ZrPt2S4Se2 (P3m1)

This crystal was modelled from SnPt2S4Se2 (P3m1; itself made from PtS2 by substitution) by replacing Sn by Zr.

How was it computed?
We optimised the atoms and lattice with plane-wave r2SCAN+rVV10 in VASP, keeping the symmetry. We then ran the hybrid HSE06 (VASP) on the result. For comparison we relaxed it with rev-vdW-DF2 (VASP).

Computing times, on virtual CPUs of a shared Intel Xeon server
Method | k-points | One run
r2SCAN+rVV10 (VASP) | 10×10×2 | 3.3 min on 2 CPUs
rev-vdW-DF2 (VASP) | 10×10×2 | 2.7 min on 1 CPU
HSE06 (VASP) | 10×10×2 | 17 min on 16 CPUs
PBEsol0 (VASP) | 6×6×1 | 6.4 min on 8 CPUs
HSE06+BSE (VASP) | 9×9×2 | 24 min on 16 CPUs
One run is the wall time to compute the 9-atom cell from scratch, at fixed geometry with those k-points, plus any analysis of its bands, orbitals and charges, which differs between methods. HSE06 (VASP) takes its exact exchange from every second k-point along each axis. The time of a method with +BSE in its name includes its semilocal bands and screening, but not the run whose gap it borrows.

Spin-orbit coupling is left out of the properties listed below, though the crystal holds Pt. The formation energy's elemental references include the S8 molecule. Optical values are for the mean permittivity over polarisations, from direct transitions, broadened by 0.1 eV or more, and lack excitons, local fields and phonons. They have a k-mesh of their own (14×14×4), which can leave them a few per cent off. For HSE06 they come from the transitions of r2SCAN+rVV10, all moved by the difference between the direct gaps, which can jump by a few tenths of an eV where that gap changes its k-point or its bands. The onset of absorption is not the band gap. In tests on known crystals, it was typically 23% too low in PBEsol and 8% too low in r2SCAN, but 9% too high with the hybrid HSE06.

Where are the atoms?
The crystal is trigonal (P3m1). Its primitive cell in extended XYZ format, in Å:
9
Lattice="1.8168 -3.1469 0 1.8168 3.1469 0 0 0 16.4288" pbc="T T T"
S 1.817 1.049 1.045
S 1.817 -1.049 9.84
S 1.817 1.049 6.993
S 1.817 -1.049 15.103
Se 1.817 -1.049 3.893
Se 1.817 1.049 12.378
Zr 0 0 5.557
Pt 0 0 16.284
Pt 0 0 11.051

Zr has 3 S at 2.54 and 3 Se at 2.68 Å.

What does the calculation predict?
Property | r2SCAN+rVV10 | HSE06 | rev-vdW-DF2
Band gap (eV) | 0.51 | 0.87 | 0.09
Formation energy (eV/atom) | −0.887 | n/a | −0.803
Volume per atom (Å³) | 20.87 | n/a | 20.49
Onset of strong absorption (10 per μm), in eV | 1.49 | 1.88 | 1.18
Reflectance at 589 nm (%) | 50.2 | 46.3 | 49.6
Refractive index at 589 nm | 4.21 | 5.04 | 3.62

In r2SCAN+rVV10 the gap is indirect; the valence edge is mainly S p and Se p; the conduction edge is mainly Zr d. The hybrid PBEsol0 in the program VASP disagrees on the band gap, giving 1.43 eV.